Tetragonal Ba2LaSbO6 from first principles

Ba2LaSbO6 was modelled from Ba2TlSbO6 (Fm-3m) by rearranging the Sb and Tl atoms into a pattern of space group P4/mmm, then replacing Tl by La.

How was it computed?
Structure relaxed by r2SCAN in the program VASP. Relaxed separately: the machine-learned potential MACE-MPA-0.

Computing times, on virtual CPUs of a shared Intel Xeon server
Method | k-points | One run
r2SCAN (VASP) | 8×8×4 | not given
r2SCAN (GPAW) | 8×8×4 | 5.8 min on 8 CPUs
TPSS (VASP) | 8×8×4 | not given
r2SCAN-L (VASP) | 8×8×4 | not given
MACE-MPA-0 | n/a | under 1 s on 1 CPU
One run is the wall time to compute the 10-atom cell from scratch, at fixed geometry with those k-points, plus any analysis of its bands, orbitals and charges, which differs between methods.

A machine-learned potential finds that this structure, once disturbed, distorts and gains at least 84 meV per atom.

Where are the atoms?
The crystal is tetragonal (P4/mmm). Its primitive cell in JSON:
{"lattice_angstrom": [[-3.1133, -3.1133, 0.0], [0.0, 0.0, 4.4029], [-6.1267, 6.1267, 0.0]], "species": ["O", "O", "O", "O", "O", "O", "Sb", "La", "Ba", "Ba"], "fractional": [[0.0, 0.0, 0.2939], [0.0, 0.0, 0.7321], [0.5, 0.0, 0.513], [0.5, 0.0, 0.013], [0.0, 0.5, 0.513], [0.0, 0.5, 0.013], [0.0, 0.0, 0.513], [0.0, 0.0, 0.013], [0.5, 0.5, 0.2608], [0.5, 0.5, 0.7652]]}

La has 6 O at 2.20 to 2.43 Å; Sb has 6 O at 1.90 to 2.20 Å.

What does the calculation predict?
Formation energy (eV/atom): r2SCAN gives −2.650, MACE-MPA-0 gives −2.554
Volume per atom (Å³): r2SCAN gives 16.80, MACE-MPA-0 gives 17.14
Bulk modulus (GPa): MACE-MPA-0 gives 101

It has no band gap in r2SCAN.

What is known of its stability?
At 0 K, MACE-MPA-0 finds it unstable, with imaginary vibration at the zone centre (down to 145i cm⁻¹).